Relaxed structures: NbMoSe4

The amount of Fe in NbMoSe4 was varied, by putting it in place of one Nb atom in cells of 48 and 24 atoms. In each cell the atoms and the lattice relaxed.

NbMoSe4 (Pmma), relaxed in rVV10:
{"group": "Pmma", "cell": {"a": 12.956, "b": 3.432, "c": 5.952}, "sites": [["Mo", "2f", 0.25, 0.5, 0.1618], ["Nb", "2e", 0.25, 0, 0.6708], ["Se", "4i", 0.1215, 0, 0.3288], ["Se", "4j", 0.118, 0.5, 0.8361]]}

Fe substituting for Nb in NbMoSe4 (Pmma), 25% Fe, spin-polarized, relaxed in rVV10:
{"group": "Amm2", "cell": {"a": 12.908, "b": 6.791, "c": 11.84}, "sites": [["Fe", "2a", 0, 0, 0.836], ["Mo", "4d", 0, 0.2469, 0.084], ["Mo", "4e", 0.5, 0.2494, 0.9171], ["Nb", "2a", 0, 0, 0.3337], ["Nb", "2b", 0.5, 0, 0.1649], ["Nb", "2b", 0.5, 0, 0.6633], ["Se", "4c", 0.123, 0, 0.6738], ["Se", "4c", 0.1321, 0, 0.1652], ["Se", "4c", 0.3698, 0, 0.3344], ["Se", "4c", 0.3707, 0, 0.834], ["Se", "8f", 0.127, 0.2382, 0.916], ["Se", "8f", 0.3672, 0.2498, 0.5803]]}
